Relaxed structures: MoRh2

One point defect at a time was put into MoRh2: Rh vacancy (next to 6 Mo and 6 Rh); Mo-on-Rh antisite (next to 4 Mo and 8 Rh); O interstitial. The perfect cell has 36 atoms. Its lattice was held, and the atoms relaxed.

A neutral Rh vacancy (next to 6 Mo and 6 Rh) in MoRh2 (Cmcm), 36-atom cell, relaxed in r2SCAN:
{"group": "Imm2", "cell": {"a": 8.225, "b": 8.729, "c": 14.212}, "sites": [["Mo", "2a", 0, 0, 0.5538], ["Mo", "2b", 0, 0.5, 0.5531], ["Mo", "4c", 0.1662, 0.5, 0.0546], ["Mo", "4c", 0.1685, 0, 0.0555], ["Mo", "4d", 0, 0.2502, 0.7797], ["Mo", "8e", 0.1681, 0.2488, 0.2772], ["Rh", "2a", 0, 0, 0.8909], ["Rh", "2b", 0, 0.5, 0.2214], ["Rh", "2b", 0, 0.5, 0.8897], ["Rh", "4c", 0.1651, 0, 0.3866], ["Rh", "4c", 0.1672, 0.5, 0.7218], ["Rh", "4c", 0.1676, 0, 0.7227], ["Rh", "4c", 0.1684, 0.5, 0.3904], ["Rh", "4d", 0, 0.241, 0.1168], ["Rh", "4d", 0, 0.2492, 0.442], ["Rh", "8e", 0.1667, 0.251, 0.9439], ["Rh", "8e", 0.1673, 0.2496, 0.611]]}

A neutral Rh vacancy (next to 6 Mo and 6 Rh) in MoRh2 (Cmcm), 36-atom cell, relaxed in PBEsol:
{"group": "Imm2", "cell": {"a": 8.181, "b": 8.682, "c": 14.148}, "sites": [["Mo", "2a", 0, 0, 0.5541], ["Mo", "2b", 0, 0.5, 0.5535], ["Mo", "4c", 0.1662, 0.5, 0.0546], ["Mo", "4c", 0.1679, 0, 0.0557], ["Mo", "4d", 0, 0.2501, 0.7794], ["Mo", "8e", 0.1674, 0.2487, 0.2772], ["Rh", "2a", 0, 0, 0.8905], ["Rh", "2b", 0, 0.5, 0.2217], ["Rh", "2b", 0, 0.5, 0.8894], ["Rh", "4c", 0.1651, 0, 0.3867], ["Rh", "4c", 0.1672, 0.5, 0.7219], ["Rh", "4c", 0.1676, 0, 0.7227], ["Rh", "4c", 0.1682, 0.5, 0.3902], ["Rh", "4d", 0, 0.2425, 0.1162], ["Rh", "4d", 0, 0.2493, 0.4425], ["Rh", "8e", 0.1668, 0.2508, 0.9439], ["Rh", "8e", 0.1674, 0.2497, 0.611]]}

A neutral Mo-on-Rh antisite (next to 4 Mo and 8 Rh) in MoRh2 (Cmcm), 36-atom cell, relaxed in r2SCAN:
{"group": "Imm2", "cell": {"a": 8.225, "b": 8.729, "c": 14.212}, "sites": [["Mo", "2a", 0, 0, 0.2212], ["Mo", "2a", 0, 0, 0.5542], ["Mo", "2b", 0, 0.5, 0.2208], ["Mo", "4c", 0.1651, 0.5, 0.7211], ["Mo", "4c", 0.1651, 0, 0.7242], ["Mo", "4d", 0, 0.2557, 0.4434], ["Mo", "8e", 0.168, 0.2501, 0.9456], ["Rh", "2a", 0, 0, 0.8896], ["Rh", "2b", 0, 0.5, 0.5568], ["Rh", "2b", 0, 0.5, 0.8895], ["Rh", "4c", 0.1664, 0, 0.3906], ["Rh", "4c", 0.167, 0, 0.0571], ["Rh", "4c", 0.1677, 0.5, 0.388], ["Rh", "4c", 0.1694, 0.5, 0.0566], ["Rh", "4d", 0, 0.2506, 0.7785], ["Rh", "4d", 0, 0.2513, 0.1099], ["Rh", "8e", 0.1656, 0.2474, 0.6095], ["Rh", "8e", 0.1668, 0.2487, 0.2771]]}

A neutral Mo-on-Rh antisite (next to 4 Mo and 8 Rh) in MoRh2 (Cmcm), 36-atom cell, relaxed in PBEsol:
{"group": "Imm2", "cell": {"a": 8.181, "b": 8.682, "c": 14.148}, "sites": [["Mo", "2a", 0, 0, 0.2212], ["Mo", "2a", 0, 0, 0.5542], ["Mo", "2b", 0, 0.5, 0.2209], ["Mo", "4c", 0.1654, 0.5, 0.7212], ["Mo", "4c", 0.1655, 0, 0.7241], ["Mo", "4d", 0, 0.2553, 0.4434], ["Mo", "8e", 0.1677, 0.2501, 0.9455], ["Rh", "2a", 0, 0, 0.8895], ["Rh", "2b", 0, 0.5, 0.5567], ["Rh", "2b", 0, 0.5, 0.8894], ["Rh", "4c", 0.1664, 0, 0.3905], ["Rh", "4c", 0.1669, 0, 0.0568], ["Rh", "4c", 0.1676, 0.5, 0.3881], ["Rh", "4c", 0.1692, 0.5, 0.0564], ["Rh", "4d", 0, 0.2506, 0.7784], ["Rh", "4d", 0, 0.2511, 0.1103], ["Rh", "8e", 0.1658, 0.2477, 0.6098], ["Rh", "8e", 0.1667, 0.2488, 0.2772]]}

A neutral O interstitial in MoRh2 (Cmcm), 36-atom cell, relaxed in r2SCAN:
37
Lattice="-8.2248 0 0 0 0 -8.7286 4.1124 -7.1062 -4.3643" pbc="T T T"
Rh -2.705 -6.411 -12.06
Rh 0.05 -6.343 -11.989
Rh 2.766 -6.343 -11.989
O -2.705 -4.896 -10.627
Mo 1.408 -5.515 -9.793
Rh -5.463 -3.174 -9.785
Rh 0.054 -3.174 -9.785
Rh -2.705 -3.02 -9.78
Mo -4.256 -5.651 -9.708
Mo -1.153 -5.651 -9.708
Rh 0.056 -6.357 -7.579
Rh 2.76 -6.357 -7.579
Rh -2.705 -6.34 -7.614
Rh -4.077 -3.948 -7.614
Rh -1.332 -3.948 -7.614
Rh 1.408 -3.935 -7.59
Mo -5.447 -1.611 -7.627
Mo -2.705 -1.615 -7.614
Mo 0.038 -1.611 -7.627
Mo -4.083 -5.522 -5.45
Mo -1.326 -5.522 -5.45
Mo 1.408 -5.518 -5.423
Rh -5.446 -3.197 -5.45
Rh -2.705 -3.203 -5.447
Rh 0.037 -3.197 -5.45
Rh -6.817 -0.822 -5.427
Rh -4.07 -0.809 -5.428
Rh -1.34 -0.809 -5.428
Rh -4.145 -3.897 -3.319
Rh -1.264 -3.897 -3.319
Rh 1.408 -3.924 -3.266
Mo -2.705 -1.584 -3.25
Mo -5.444 -1.621 -3.245
Mo 0.035 -1.621 -3.245
Rh -6.817 -0.802 -1.092
Rh -4.072 -0.791 -1.063
Rh -1.337 -0.791 -1.063

A neutral O interstitial in MoRh2 (Cmcm), 36-atom cell, relaxed in PBEsol:
37
Lattice="-8.1812 0 0 0 0 -8.682 4.0906 -7.074 -4.341" pbc="T T T"
Rh -2.69 -6.382 -11.989
Rh 0.05 -6.315 -11.926
Rh 2.75 -6.315 -11.926
O -2.69 -4.861 -10.578
Mo -4.227 -5.622 -9.663
Mo -1.153 -5.622 -9.663
Mo 1.4 -5.493 -9.742
Rh -5.434 -3.158 -9.733
Rh 0.054 -3.158 -9.733
Rh -2.69 -3.008 -9.726
Rh -2.69 -6.311 -7.573
Rh -4.055 -3.933 -7.573
Rh -1.325 -3.933 -7.573
Rh 1.4 -3.922 -7.552
Mo -5.419 -1.601 -7.584
Mo -2.69 -1.604 -7.571
Mo 0.038 -1.601 -7.584
Rh 0.055 -6.328 -7.539
Rh 2.746 -6.328 -7.539
Mo -4.062 -5.5 -5.421
Mo -1.319 -5.5 -5.421
Mo 1.4 -5.496 -5.394
Rh -5.417 -3.179 -5.42
Rh -2.69 -3.187 -5.417
Rh 0.037 -3.179 -5.42
Rh -6.781 -0.819 -5.397
Rh -4.048 -0.806 -5.399
Rh -1.333 -0.806 -5.399
Rh -4.122 -3.885 -3.296
Rh -1.259 -3.885 -3.296
Rh 1.4 -3.911 -3.247
Mo -5.416 -1.611 -3.227
Mo -2.69 -1.576 -3.235
Mo 0.035 -1.611 -3.227
Rh -6.781 -0.798 -1.083
Rh -4.051 -0.79 -1.058
Rh -1.33 -0.79 -1.058
